Relaxed structures: Cd2SnO4

In Cd2SnO4, one Sn atom in 4 was replaced by Cr, Cu or Au. All runs used one cell of 28 atoms, in which the atoms and the lattice relaxed.

Cr substituting for Sn in Cd2SnO4 (Pbam), 1 in 4, spin-polarized, relaxed in r2SCAN:
{"group": "C2/m", "cell": {"a": 11.107, "b": 6.334, "c": 9.873, "beta": 90.62}, "sites": [["Cd", "8j", 0.0303, 0.2515, 0.6806], ["Cd", "8j", 0.2205, 0.2498, 0.1709], ["Cr", "2b", 0, 0.5, 0], ["O", "4i", 0.0611, 0.5, 0.1776], ["O", "4i", 0.0693, 0, 0.1926], ["O", "4i", 0.1816, 0.5, 0.692], ["O", "4i", 0.1853, 0, 0.6951], ["O", "8j", 0.1127, 0.261, 0.9599], ["O", "8j", 0.1317, 0.2498, 0.4589], ["Sn", "2a", 0, 0, 0], ["Sn", "4i", 0.25, 0.5, 0.4999]]}

Cr substituting for Sn in Cd2SnO4 (Pbam), 1 in 4, spin-polarized, relaxed in PBEsol:
{"group": "C2/m", "cell": {"a": 11.076, "b": 6.316, "c": 9.883, "beta": 90.59}, "sites": [["Cd", "8j", 0.0302, 0.2525, 0.6801], ["Cd", "8j", 0.2211, 0.2504, 0.1704], ["Cr", "2b", 0, 0.5, 0], ["O", "4i", 0.0602, 0.5, 0.1772], ["O", "4i", 0.0696, 0, 0.1935], ["O", "4i", 0.1822, 0.5, 0.6933], ["O", "4i", 0.1847, 0, 0.6961], ["O", "8j", 0.1129, 0.2635, 0.9613], ["O", "8j", 0.1302, 0.2503, 0.4601], ["Sn", "2a", 0, 0, 0], ["Sn", "4i", 0.2497, 0, 0.5]]}

Cr substituting for Sn in Cd2SnO4 (Pbam), 1 in 4, spin-polarized, relaxed in r2SCAN+rVV10:
{"group": "C2/m", "cell": {"a": 11.085, "b": 6.315, "c": 9.815, "beta": 90.58}, "sites": [["Cd", "8j", 0.0306, 0.2517, 0.6805], ["Cd", "8j", 0.2202, 0.2499, 0.1709], ["Cr", "2b", 0, 0.5, 0], ["O", "4i", 0.0613, 0.5, 0.1782], ["O", "4i", 0.0693, 0, 0.1932], ["O", "4i", 0.1819, 0.5, 0.6928], ["O", "4i", 0.1852, 0, 0.6958], ["O", "8j", 0.1127, 0.2612, 0.9593], ["O", "8j", 0.1314, 0.25, 0.4588], ["Sn", "2a", 0, 0, 0], ["Sn", "4i", 0.2499, 0, 0.5]]}

Cr substituting for Sn in Cd2SnO4 (Pbam), 1 in 4, spin-polarized, relaxed in HSE06:
{"group": "C2/m", "cell": {"a": 11.071, "b": 6.322, "c": 9.901, "beta": 90.73}, "sites": [["Cd", "8j", 0.0296, 0.2514, 0.6809], ["Cd", "8j", 0.2213, 0.2498, 0.171], ["Cr", "2b", 0, 0.5, 0], ["O", "4i", 0.0616, 0.5, 0.1757], ["O", "4i", 0.0699, 0, 0.1911], ["O", "4i", 0.1806, 0.5, 0.6905], ["O", "4i", 0.1845, 0, 0.6938], ["O", "8j", 0.1123, 0.2613, 0.96], ["O", "8j", 0.1322, 0.2498, 0.458], ["Sn", "2a", 0, 0, 0], ["Sn", "4i", 0.2499, 0.5, 0.5]]}

Cu substituting for Sn in Cd2SnO4 (Pbam), 1 in 4, spin-polarized, relaxed in r2SCAN:
{"group": "C2/m", "cell": {"a": 11.153, "b": 6.343, "c": 9.806, "beta": 91.08}, "sites": [["Cd", "8j", 0.0316, 0.2528, 0.6823], ["Cd", "8j", 0.2188, 0.251, 0.1703], ["Cu", "2b", 0, 0.5, 0], ["O", "4i", 0.0631, 0.5, 0.178], ["O", "4i", 0.0682, 0, 0.1943], ["O", "4i", 0.1832, 0.5, 0.6937], ["O", "4i", 0.1849, 0, 0.6946], ["O", "8j", 0.1139, 0.2574, 0.9592], ["O", "8j", 0.1319, 0.2514, 0.4579], ["Sn", "2a", 0, 0, 0], ["Sn", "4i", 0.2492, 0, 0.499]]}

Cu substituting for Sn in Cd2SnO4 (Pbam), 1 in 4, spin-polarized, relaxed in PBEsol:
{"group": "C2/m", "cell": {"a": 11.11, "b": 6.341, "c": 9.806, "beta": 91.03}, "sites": [["Cd", "8j", 0.0317, 0.2533, 0.6821], ["Cd", "8j", 0.2188, 0.2514, 0.1698], ["Cu", "2b", 0, 0.5, 0], ["O", "4i", 0.0624, 0.5, 0.1786], ["O", "4i", 0.0677, 0, 0.1957], ["O", "4i", 0.1838, 0.5, 0.6953], ["O", "4i", 0.1854, 0, 0.6958], ["O", "8j", 0.115, 0.2583, 0.9607], ["O", "8j", 0.1303, 0.2516, 0.4598], ["Sn", "2a", 0, 0, 0], ["Sn", "4i", 0.2491, 0, 0.4989]]}

Cu substituting for Sn in Cd2SnO4 (Pbam), 1 in 4, spin-polarized, relaxed in r2SCAN+rVV10:
{"group": "C2/m", "cell": {"a": 11.132, "b": 6.323, "c": 9.746, "beta": 91.03}, "sites": [["Cd", "8j", 0.0319, 0.253, 0.6822], ["Cd", "8j", 0.2186, 0.2511, 0.1701], ["Cu", "2b", 0, 0.5, 0], ["O", "4i", 0.0632, 0.5, 0.1785], ["O", "4i", 0.0683, 0, 0.1949], ["O", "4i", 0.1834, 0.5, 0.6946], ["O", "4i", 0.1848, 0, 0.6953], ["O", "8j", 0.1138, 0.258, 0.9586], ["O", "8j", 0.1316, 0.2517, 0.4579], ["Sn", "2a", 0, 0, 0], ["Sn", "4i", 0.249, 0, 0.499]]}

Cu substituting for Sn in Cd2SnO4 (Pbam), 1 in 4, spin-polarized, relaxed in HSE06:
{"group": "C2/m", "cell": {"a": 11.119, "b": 6.331, "c": 9.84, "beta": 91.2}, "sites": [["Cd", "8j", 0.031, 0.2521, 0.6822], ["Cd", "8j", 0.2196, 0.2505, 0.1705], ["Cu", "2b", 0, 0.5, 0], ["O", "4i", 0.0631, 0.5, 0.1763], ["O", "4i", 0.0685, 0, 0.193], ["O", "4i", 0.1818, 0.5, 0.692], ["O", "4i", 0.1848, 0, 0.6935], ["O", "8j", 0.1136, 0.2578, 0.9601], ["O", "8j", 0.1324, 0.251, 0.4572], ["Sn", "2a", 0, 0, 0], ["Sn", "4i", 0.2495, 0, 0.4992]]}

Au substituting for Sn in Cd2SnO4 (Pbam), 1 in 4, spin-polarized, relaxed in r2SCAN:
{"group": "C2/m", "cell": {"a": 11.212, "b": 6.433, "c": 9.853, "beta": 90.49}, "sites": [["Au", "2b", 0, 0.5, 0], ["Cd", "8j", 0.0315, 0.2494, 0.678], ["Cd", "8j", 0.219, 0.2487, 0.1758], ["O", "4i", 0.0665, 0, 0.1952], ["O", "4i", 0.0675, 0.5, 0.189], ["O", "4i", 0.1813, 0.5, 0.6929], ["O", "4i", 0.1843, 0, 0.6927], ["O", "8j", 0.1187, 0.2435, 0.9607], ["O", "8j", 0.1332, 0.2503, 0.4583], ["Sn", "2a", 0, 0, 0], ["Sn", "4i", 0.25, 0.5, 0.5007]]}

Au substituting for Sn in Cd2SnO4 (Pbam), 1 in 4, spin-polarized, relaxed in PBEsol:
{"group": "C2/m", "cell": {"a": 11.169, "b": 6.423, "c": 9.861, "beta": 90.42}, "sites": [["Au", "2b", 0, 0.5, 0], ["Cd", "8j", 0.0314, 0.2496, 0.6777], ["Cd", "8j", 0.2192, 0.2489, 0.1755], ["O", "4i", 0.0662, 0, 0.1966], ["O", "4i", 0.0668, 0.5, 0.1887], ["O", "4i", 0.1816, 0.5, 0.6943], ["O", "4i", 0.185, 0, 0.6939], ["O", "8j", 0.1191, 0.245, 0.9624], ["O", "8j", 0.1316, 0.2504, 0.4601], ["Sn", "2a", 0, 0, 0], ["Sn", "4i", 0.25, 0, 0.4992]]}

Au substituting for Sn in Cd2SnO4 (Pbam), 1 in 4, spin-polarized, relaxed in r2SCAN+rVV10:
{"group": "C2/m", "cell": {"a": 11.19, "b": 6.414, "c": 9.79, "beta": 90.48}, "sites": [["Au", "2b", 0, 0.5, 0], ["Cd", "8j", 0.0318, 0.2495, 0.678], ["Cd", "8j", 0.2187, 0.2487, 0.1758], ["O", "4i", 0.0667, 0, 0.1959], ["O", "4i", 0.0676, 0.5, 0.1898], ["O", "4i", 0.1813, 0.5, 0.6938], ["O", "4i", 0.1842, 0, 0.6935], ["O", "8j", 0.1187, 0.2438, 0.9601], ["O", "8j", 0.133, 0.2504, 0.4581], ["Sn", "2a", 0, 0, 0], ["Sn", "4i", 0.2499, 0, 0.4993]]}
